Tetragonal Ru4LiGaGe2 from first principles

Ru4LiGaGe2 was modelled from Co2GaGe (Fm-3m) by making a 1 + 1 superlattice of Ga and Li (001) planes (on the ordered crystal's own axes), then replacing Co by Ru.

How was it computed?
VASP relaxed the cell in r2SCAN, with PBE PAW potentials (Li_sv, Ga_d, Ge_d, Ru_pv), a 520 eV cutoff, Gaussian smearing of 0.1 eV. A copy was also relaxed with the machine-learned potential PET-OMat-S.

Computing times, on virtual CPUs of a shared Intel Xeon server
Method | k-points | One run
r2SCAN (VASP) | 9×9×7 | not given
r2SCAN (GPAW) | 9×9×7 | 91 s on 8 CPUs
SCAN (VASP) | 9×9×7 | not given
PET-OMat-S | n/a | under 1 s on 1 CPU
PBEsol+DMFT (w2dynamics) | 10×10×8 | not given
One run is the wall time to compute the 8-atom cell from scratch, at fixed geometry with those k-points, plus any analysis of its bands, orbitals and charges, which differs between methods. DMFT's k-points and times are for primitive cells, which can have fewer atoms, and one run covers its bands and all the iterations of its loop.

The density of states is a broadened average over interpolated bands, and can be 20% or more from the value at the Fermi level itself.

Where are the atoms?
The crystal is tetragonal (P4/mmm). Its primitive cell in JSON:
{"lattice_angstrom": [[0.0, -4.2132, 0.0], [-4.2132, 0.0, 0.0], [0.0, 0.0, -5.9223]], "species": ["Ru", "Ru", "Ru", "Ru", "Li", "Ga", "Ge", "Ge"], "fractional": [[0.0, 0.5, 0.747], [0.5, 0.0, 0.253], [0.5, 0.0, 0.747], [0.0, 0.5, 0.253], [0.0, 0.0, 0.0], [0.5, 0.5, 0.5], [0.5, 0.5, 0.0], [0.0, 0.0, 0.5]]}

What does the calculation predict?
Property | r2SCAN | PET-OMat-S
Formation energy (eV/atom) | −0.237 | −0.193
Volume per atom (Å³) | 13.14 | 13.48
Bulk modulus (GPa) | n/a | 187
Density of states at E_F (states/eV per atom) | 0.83 | n/a

It has no band gap in r2SCAN, and the states at the Fermi level are mainly Ru d. Dynamical mean-field theory (PBEsol+DMFT in w2dynamics; U = 4.7 eV and J = 0.62 eV on Ru d) describes the paramagnet at 600 K. Such results depend on U and J. The paramagnet is a Fermi liquid. It has a mass enhancement of 1.2 and no large unscreened d moment.

What is known of its stability?
At 0 K, PET-OMat-S finds no imaginary vibration in a supercell of 64 atoms.